Relaxed structures: Ni8AuInSn2

Hydrostatic pressure was applied to Ni8AuInSn2. The atoms and the lattice relaxed at each pressure.

Ni8AuInSn2 (P3m1), unstable to distortion according to a learned potential, relaxed in r2SCAN (our DFT code):
{"group": "P3m1", "cell": {"a": 4.167, "c": 10.724}, "sites": [["Au", "1a", 0, 0, 0.9736], ["In", "1b", "1/3", "2/3", 0.0836], ["Ni", "1a", 0, 0, 0.2559], ["Ni", "1a", 0, 0, 0.5014], ["Ni", "1a", 0, 0, 0.7358], ["Ni", "1b", "1/3", "2/3", 0.589], ["Ni", "1b", "1/3", "2/3", 0.8256], ["Ni", "1c", "2/3", "1/3", 0.1948], ["Ni", "1c", "2/3", "1/3", 0.4284], ["Ni", "1c", "2/3", "1/3", 0.8945], ["Sn", "1b", "1/3", "2/3", 0.354], ["Sn", "1c", "2/3", "1/3", 0.6634]]}

Ni8AuInSn2 (P3m1), unstable to distortion according to a learned potential, relaxed in vdW-DF2 (VASP):
{"group": "P3m1", "cell": {"a": 4.293, "c": 11.681}, "sites": [["Au", "1a", 0, 0, 0.9629], ["In", "1b", "1/3", "2/3", 0.0882], ["Ni", "1a", 0, 0, 0.2727], ["Ni", "1a", 0, 0, 0.5074], ["Ni", "1a", 0, 0, 0.7336], ["Ni", "1b", "1/3", "2/3", 0.5859], ["Ni", "1b", "1/3", "2/3", 0.8183], ["Ni", "1c", "2/3", "1/3", 0.2084], ["Ni", "1c", "2/3", "1/3", 0.4322], ["Ni", "1c", "2/3", "1/3", 0.8752], ["Sn", "1b", "1/3", "2/3", 0.3587], ["Sn", "1c", "2/3", "1/3", 0.6566]]}

Ni8AuInSn2 (P3m1), unstable to distortion according to a learned potential, relaxed in r2SCAN+SOC (our DFT code):
{"group": "P3m1", "cell": {"a": 4.167, "c": 10.708}, "sites": [["Au", "1a", 0, 0, 0.9737], ["In", "1b", "1/3", "2/3", 0.0832], ["Ni", "1a", 0, 0, 0.2552], ["Ni", "1a", 0, 0, 0.5011], ["Ni", "1a", 0, 0, 0.736], ["Ni", "1b", "1/3", "2/3", 0.5891], ["Ni", "1b", "1/3", "2/3", 0.826], ["Ni", "1c", "2/3", "1/3", 0.1943], ["Ni", "1c", "2/3", "1/3", 0.4283], ["Ni", "1c", "2/3", "1/3", 0.8956], ["Sn", "1b", "1/3", "2/3", 0.3538], ["Sn", "1c", "2/3", "1/3", 0.6638]]}

Ni8AuInSn2 (P3m1), at 4 GPa, relaxed in r2SCAN (our DFT code):
{"group": "P3m1", "cell": {"a": 4.143, "c": 10.594}, "sites": [["Au", "1a", 0, 0, 0.9756], ["In", "1b", "1/3", "2/3", 0.0836], ["Ni", "1a", 0, 0, 0.2548], ["Ni", "1a", 0, 0, 0.5007], ["Ni", "1a", 0, 0, 0.7363], ["Ni", "1b", "1/3", "2/3", 0.5894], ["Ni", "1b", "1/3", "2/3", 0.8263], ["Ni", "1c", "2/3", "1/3", 0.1913], ["Ni", "1c", "2/3", "1/3", 0.4272], ["Ni", "1c", "2/3", "1/3", 0.8971], ["Sn", "1b", "1/3", "2/3", 0.3535], ["Sn", "1c", "2/3", "1/3", 0.664]]}

Ni8AuInSn2 (P3m1), at 4 GPa, relaxed in PBEsol (our DFT code):
{"group": "P3m1", "cell": {"a": 4.133, "c": 10.517}, "sites": [["Au", "1a", 0, 0, 0.9767], ["In", "1b", "1/3", "2/3", 0.0836], ["Ni", "1a", 0, 0, 0.2544], ["Ni", "1a", 0, 0, 0.5004], ["Ni", "1a", 0, 0, 0.7368], ["Ni", "1b", "1/3", "2/3", 0.5905], ["Ni", "1b", "1/3", "2/3", 0.828], ["Ni", "1c", "2/3", "1/3", 0.1874], ["Ni", "1c", "2/3", "1/3", 0.4255], ["Ni", "1c", "2/3", "1/3", 0.8988], ["Sn", "1b", "1/3", "2/3", 0.3537], ["Sn", "1c", "2/3", "1/3", 0.6641]]}

Ni8AuInSn2 (P3m1), at 4 GPa, relaxed in vdW-DF2 (VASP):
{"group": "P3m1", "cell": {"a": 4.277, "c": 11.242}, "sites": [["Au", "1a", 0, 0, 0.9703], ["In", "1b", "1/3", "2/3", 0.0864], ["Ni", "1a", 0, 0, 0.2609], ["Ni", "1a", 0, 0, 0.5035], ["Ni", "1a", 0, 0, 0.7349], ["Ni", "1b", "1/3", "2/3", 0.5892], ["Ni", "1b", "1/3", "2/3", 0.8241], ["Ni", "1c", "2/3", "1/3", 0.1991], ["Ni", "1c", "2/3", "1/3", 0.4289], ["Ni", "1c", "2/3", "1/3", 0.8859], ["Sn", "1b", "1/3", "2/3", 0.3568], ["Sn", "1c", "2/3", "1/3", 0.66]]}

Ni8AuInSn2 (P3m1), at 4 GPa, relaxed in r2SCAN+SOC (our DFT code):
{"group": "P3m1", "cell": {"a": 4.143, "c": 10.58}, "sites": [["Au", "1a", 0, 0, 0.9756], ["In", "1b", "1/3", "2/3", 0.0833], ["Ni", "1a", 0, 0, 0.2542], ["Ni", "1a", 0, 0, 0.5005], ["Ni", "1a", 0, 0, 0.7364], ["Ni", "1b", "1/3", "2/3", 0.5895], ["Ni", "1b", "1/3", "2/3", 0.8266], ["Ni", "1c", "2/3", "1/3", 0.1909], ["Ni", "1c", "2/3", "1/3", 0.4272], ["Ni", "1c", "2/3", "1/3", 0.8981], ["Sn", "1b", "1/3", "2/3", 0.3533], ["Sn", "1c", "2/3", "1/3", 0.6644]]}

Ni8AuInSn2 (P3m1), at 4 GPa, relaxed in HSE06 (our DFT code):
{"group": "P3m1", "cell": {"a": 4.144, "c": 10.555}, "sites": [["Au", "1a", 0, 0, 0.9765], ["In", "1b", "1/3", "2/3", 0.0828], ["Ni", "1a", 0, 0, 0.2558], ["Ni", "1a", 0, 0, 0.5003], ["Ni", "1a", 0, 0, 0.7353], ["Ni", "1b", "1/3", "2/3", 0.5891], ["Ni", "1b", "1/3", "2/3", 0.826], ["Ni", "1c", "2/3", "1/3", 0.1867], ["Ni", "1c", "2/3", "1/3", 0.4275], ["Ni", "1c", "2/3", "1/3", 0.9004], ["Sn", "1b", "1/3", "2/3", 0.3538], ["Sn", "1c", "2/3", "1/3", 0.666]]}

Ni8AuInSn2 (P3m1), at 8 GPa, relaxed in r2SCAN (our DFT code):
{"group": "P3m1", "cell": {"a": 4.12, "c": 10.489}, "sites": [["Au", "1a", 0, 0, 0.9769], ["In", "1b", "1/3", "2/3", 0.0838], ["Ni", "1a", 0, 0, 0.2542], ["Ni", "1a", 0, 0, 0.5003], ["Ni", "1a", 0, 0, 0.7366], ["Ni", "1b", "1/3", "2/3", 0.5896], ["Ni", "1b", "1/3", "2/3", 0.8268], ["Ni", "1c", "2/3", "1/3", 0.1888], ["Ni", "1c", "2/3", "1/3", 0.4264], ["Ni", "1c", "2/3", "1/3", 0.8989], ["Sn", "1b", "1/3", "2/3", 0.3532], ["Sn", "1c", "2/3", "1/3", 0.6644]]}

Ni8AuInSn2 (P3m1), at 8 GPa, relaxed in PBEsol (our DFT code):
{"group": "P3m1", "cell": {"a": 4.11, "c": 10.422}, "sites": [["Au", "1a", 0, 0, 0.9779], ["In", "1b", "1/3", "2/3", 0.0839], ["Ni", "1a", 0, 0, 0.2539], ["Ni", "1a", 0, 0, 0.5001], ["Ni", "1a", 0, 0, 0.7371], ["Ni", "1b", "1/3", "2/3", 0.5906], ["Ni", "1b", "1/3", "2/3", 0.8283], ["Ni", "1c", "2/3", "1/3", 0.1854], ["Ni", "1c", "2/3", "1/3", 0.4249], ["Ni", "1c", "2/3", "1/3", 0.9002], ["Sn", "1b", "1/3", "2/3", 0.3533], ["Sn", "1c", "2/3", "1/3", 0.6644]]}

Ni8AuInSn2 (P3m1), at 8 GPa, relaxed in vdW-DF2 (VASP):
{"group": "P3m1", "cell": {"a": 4.251, "c": 11.016}, "sites": [["Au", "1a", 0, 0, 0.9737], ["In", "1b", "1/3", "2/3", 0.0858], ["Ni", "1a", 0, 0, 0.2571], ["Ni", "1a", 0, 0, 0.502], ["Ni", "1a", 0, 0, 0.7356], ["Ni", "1b", "1/3", "2/3", 0.59], ["Ni", "1b", "1/3", "2/3", 0.8258], ["Ni", "1c", "2/3", "1/3", 0.194], ["Ni", "1c", "2/3", "1/3", 0.4274], ["Ni", "1c", "2/3", "1/3", 0.8912], ["Sn", "1b", "1/3", "2/3", 0.3557], ["Sn", "1c", "2/3", "1/3", 0.6617]]}

Ni8AuInSn2 (P3m1), at 8 GPa, relaxed in r2SCAN+SOC (our DFT code):
{"group": "P3m1", "cell": {"a": 4.12, "c": 10.477}, "sites": [["Au", "1a", 0, 0, 0.9769], ["In", "1b", "1/3", "2/3", 0.0835], ["Ni", "1a", 0, 0, 0.2536], ["Ni", "1a", 0, 0, 0.5002], ["Ni", "1a", 0, 0, 0.7368], ["Ni", "1b", "1/3", "2/3", 0.5897], ["Ni", "1b", "1/3", "2/3", 0.8271], ["Ni", "1c", "2/3", "1/3", 0.1884], ["Ni", "1c", "2/3", "1/3", 0.4264], ["Ni", "1c", "2/3", "1/3", 0.8998], ["Sn", "1b", "1/3", "2/3", 0.353], ["Sn", "1c", "2/3", "1/3", 0.6647]]}

Ni8AuInSn2 (P3m1), at 8 GPa, relaxed in HSE06 (our DFT code):
{"group": "P3m1", "cell": {"a": 4.119, "c": 10.46}, "sites": [["Au", "1a", 0, 0, 0.9776], ["In", "1b", "1/3", "2/3", 0.0831], ["Ni", "1a", 0, 0, 0.2549], ["Ni", "1a", 0, 0, 0.4999], ["Ni", "1a", 0, 0, 0.7356], ["Ni", "1b", "1/3", "2/3", 0.5893], ["Ni", "1b", "1/3", "2/3", 0.8264], ["Ni", "1c", "2/3", "1/3", 0.1851], ["Ni", "1c", "2/3", "1/3", 0.4269], ["Ni", "1c", "2/3", "1/3", 0.9015], ["Sn", "1b", "1/3", "2/3", 0.3534], ["Sn", "1c", "2/3", "1/3", 0.6662]]}

Ni8AuInSn2 (P3m1), at 16 GPa, relaxed in r2SCAN (our DFT code):
{"group": "P3m1", "cell": {"a": 4.078, "c": 10.323}, "sites": [["Au", "1a", 0, 0, 0.9787], ["In", "1b", "1/3", "2/3", 0.0841], ["Ni", "1a", 0, 0, 0.2535], ["Ni", "1a", 0, 0, 0.4999], ["Ni", "1a", 0, 0, 0.7371], ["Ni", "1b", "1/3", "2/3", 0.5898], ["Ni", "1b", "1/3", "2/3", 0.8274], ["Ni", "1c", "2/3", "1/3", 0.1855], ["Ni", "1c", "2/3", "1/3", 0.4252], ["Ni", "1c", "2/3", "1/3", 0.9012], ["Sn", "1b", "1/3", "2/3", 0.3526], ["Sn", "1c", "2/3", "1/3", 0.6649]]}

Ni8AuInSn2 (P3m1), at 16 GPa, relaxed in PBEsol (our DFT code):
{"group": "P3m1", "cell": {"a": 4.068, "c": 10.269}, "sites": [["Au", "1a", 0, 0, 0.9794], ["In", "1b", "1/3", "2/3", 0.0843], ["Ni", "1a", 0, 0, 0.2533], ["Ni", "1a", 0, 0, 0.4997], ["Ni", "1a", 0, 0, 0.7376], ["Ni", "1b", "1/3", "2/3", 0.5906], ["Ni", "1b", "1/3", "2/3", 0.8287], ["Ni", "1c", "2/3", "1/3", 0.1829], ["Ni", "1c", "2/3", "1/3", 0.424], ["Ni", "1c", "2/3", "1/3", 0.902], ["Sn", "1b", "1/3", "2/3", 0.3528], ["Sn", "1c", "2/3", "1/3", 0.6647]]}

Ni8AuInSn2 (P3m1), at 16 GPa, relaxed in vdW-DF2 (VASP):
{"group": "P3m1", "cell": {"a": 4.199, "c": 10.733}, "sites": [["Au", "1a", 0, 0, 0.977], ["In", "1b", "1/3", "2/3", 0.0856], ["Ni", "1a", 0, 0, 0.2548], ["Ni", "1a", 0, 0, 0.5005], ["Ni", "1a", 0, 0, 0.7363], ["Ni", "1b", "1/3", "2/3", 0.5905], ["Ni", "1b", "1/3", "2/3", 0.827], ["Ni", "1c", "2/3", "1/3", 0.1881], ["Ni", "1c", "2/3", "1/3", 0.4255], ["Ni", "1c", "2/3", "1/3", 0.8968], ["Sn", "1b", "1/3", "2/3", 0.3546], ["Sn", "1c", "2/3", "1/3", 0.6632]]}

Ni8AuInSn2 (P3m1), at 16 GPa, relaxed in r2SCAN+SOC (our DFT code):
{"group": "P3m1", "cell": {"a": 4.078, "c": 10.314}, "sites": [["Au", "1a", 0, 0, 0.9787], ["In", "1b", "1/3", "2/3", 0.0839], ["Ni", "1a", 0, 0, 0.2531], ["Ni", "1a", 0, 0, 0.4998], ["Ni", "1a", 0, 0, 0.7373], ["Ni", "1b", "1/3", "2/3", 0.5898], ["Ni", "1b", "1/3", "2/3", 0.8276], ["Ni", "1c", "2/3", "1/3", 0.1852], ["Ni", "1c", "2/3", "1/3", 0.4252], ["Ni", "1c", "2/3", "1/3", 0.9019], ["Sn", "1b", "1/3", "2/3", 0.3525], ["Sn", "1c", "2/3", "1/3", 0.6651]]}

Ni8AuInSn2 (P3m1), at 16 GPa, relaxed in HSE06 (our DFT code):
{"group": "P3m1", "cell": {"a": 4.074, "c": 10.304}, "sites": [["Au", "1a", 0, 0, 0.979], ["In", "1b", "1/3", "2/3", 0.0836], ["Ni", "1a", 0, 0, 0.2539], ["Ni", "1a", 0, 0, 0.4995], ["Ni", "1a", 0, 0, 0.7362], ["Ni", "1b", "1/3", "2/3", 0.5894], ["Ni", "1b", "1/3", "2/3", 0.8271], ["Ni", "1c", "2/3", "1/3", 0.1831], ["Ni", "1c", "2/3", "1/3", 0.426], ["Ni", "1c", "2/3", "1/3", 0.903], ["Sn", "1b", "1/3", "2/3", 0.3529], ["Sn", "1c", "2/3", "1/3", 0.6664]]}
